RuIr4Co3 (P2)

The starting structure is that of Ir (Fm-3m), with 1/8 of the Ir replaced by Ru and 3/8 of the Ir replaced by Co in one ordered arrangement.

Method
Structure relaxed by PBEsol in the program VASP. Relaxed separately: the machine-learned potential PET-OMat-S and LAK (VASP).

Computing times, on virtual CPUs of a shared server
Method | k-points | One run
PBEsol (VASP) | 8×7×8 | 5 min on 6 CPUs
LAK (VASP) | 8×7×8 | 12 min on 16 CPUs
PET-OMat-S | n/a | under 1 s on 1 CPU
One run is the wall time to compute the 8-atom cell from scratch, at fixed geometry with those k-points, plus any analysis of its bands, orbitals and charges, which differs between methods.

The density of states is a broadened average over interpolated bands, and can be 20% or more from the value at the Fermi level itself. The spins were started parallel, and another order may lie lower.

Structure
data_RuIr4Co3
_symmetry_space_group_name_H-M 'P2'
_symmetry_Int_Tables_number 3
_cell_length_a 4.492
_cell_length_b 5.267
_cell_length_c 4.561
_cell_angle_alpha 90
_cell_angle_beta 109.7
_cell_angle_gamma 90
loop_
_atom_site_label
_atom_site_fract_x
_atom_site_fract_y
_atom_site_fract_z
Co1 0.5 0.2506 0
Co2 0.5 0.7481 0
Co3 0.5 0.5005 0.5
Ru1 0 0.2533 0.5
Ir1 0 0.9995 0
Ir2 0 0.4976 0
Ir3 0.5 0.0067 0.5
Ir4 0 0.7437 0.5

Properties
Formation energy (eV/atom): PBEsol gives 0.057, PET-OMat-S gives 0.053
Spin moment per atom (μB): PBEsol gives 0.41, LAK gives 1.21
Volume per atom (Å³): PBEsol gives 12.70, PET-OMat-S gives 13.18
Bulk modulus (GPa): PET-OMat-S gives 224
Density of states at E_F (states/eV per atom): PBEsol gives 1.28, LAK gives 0.83

It has no band gap in PBEsol, and the states at the Fermi level are mainly Co d and Ir d. In Quantum ESPRESSO, PBEsol gives a spin moment per atom of 0.51 μB.

Stability
At 0 K, PET-OMat-S finds no imaginary vibration in a supercell of 64 atoms. In PBEsol it is unstable against its elements.